Relaxed structures: TaPd3

A uniaxial stress strained TaPd3 along [100]. Positive strain is tensile. The atoms and the rest of the lattice relaxed, so that the only stress is the imposed one.

TaPd3 (I4/mmm), relaxed in r2SCAN (VASP):
{"group": "I4/mmm", "cell": {"a": 3.901, "c": 8.015}, "sites": [["Pd", "2b", 0, 0, 0.5], ["Pd", "4d", 0, 0.5, 0.25], ["Ta", "2a", 0, 0, 0]]}

TaPd3 (I4/mmm), +0.8% uniaxial strain along [100], relaxed in r2SCAN (VASP):
{"group": "Immm", "cell": {"a": 3.885, "b": 3.933, "c": 7.999}, "sites": [["Pd", "2c", 0, 0, 0.5], ["Pd", "4j", 0, 0.5, 0.2506], ["Ta", "2a", 0, 0, 0]]}

TaPd3 (I4/mmm), +0.8% uniaxial strain along [100], relaxed in PBEsol (GPAW):
{"group": "Immm", "cell": {"a": 3.863, "b": 3.909, "c": 7.94}, "sites": [["Pd", "2c", 0, 0, 0.5], ["Pd", "4j", 0, 0.5, 0.2504], ["Ta", "2a", 0, 0, 0]]}

TaPd3 (I4/mmm), +1.6% uniaxial strain along [100], relaxed in r2SCAN (VASP):
{"group": "Immm", "cell": {"a": 3.869, "b": 3.964, "c": 7.985}, "sites": [["Pd", "2c", 0, 0, 0.5], ["Pd", "4j", 0, 0.5, 0.2511], ["Ta", "2a", 0, 0, 0]]}

TaPd3 (I4/mmm), +1.6% uniaxial strain along [100], relaxed in PBEsol (GPAW):
{"group": "Immm", "cell": {"a": 3.848, "b": 3.94, "c": 7.926}, "sites": [["Pd", "2c", 0, 0, 0.5], ["Pd", "4j", 0, 0.5, 0.2509], ["Ta", "2a", 0, 0, 0]]}

TaPd3 (I4/mmm), +2.4% uniaxial strain along [100], relaxed in r2SCAN (VASP):
{"group": "Immm", "cell": {"a": 3.852, "b": 3.995, "c": 7.972}, "sites": [["Pd", "2c", 0, 0, 0.5], ["Pd", "4j", 0, 0.5, 0.2517], ["Ta", "2a", 0, 0, 0]]}

TaPd3 (I4/mmm), +2.4% uniaxial strain along [100], relaxed in PBEsol (GPAW):
{"group": "Immm", "cell": {"a": 3.833, "b": 3.971, "c": 7.912}, "sites": [["Pd", "2c", 0, 0, 0.5], ["Pd", "4j", 0, 0.5, 0.2513], ["Ta", "2a", 0, 0, 0]]}

TaPd3 (I4/mmm), +2.4% uniaxial strain along [100], other dimensions held, relaxed in r2SCAN (VASP):
{"group": "Immm", "cell": {"a": 3.901, "b": 3.995, "c": 8.014}, "sites": [["Pd", "2c", 0, 0, 0.5], ["Pd", "4j", 0, 0.5, 0.2513], ["Ta", "2a", 0, 0, 0]]}

TaPd3 (I4/mmm), +2.4% uniaxial strain along [100], other dimensions held, relaxed in PBEsol (GPAW):
{"group": "Immm", "cell": {"a": 3.878, "b": 3.971, "c": 7.957}, "sites": [["Pd", "2c", 0, 0, 0.5], ["Pd", "4j", 0, 0.5, 0.2509], ["Ta", "2a", 0, 0, 0]]}
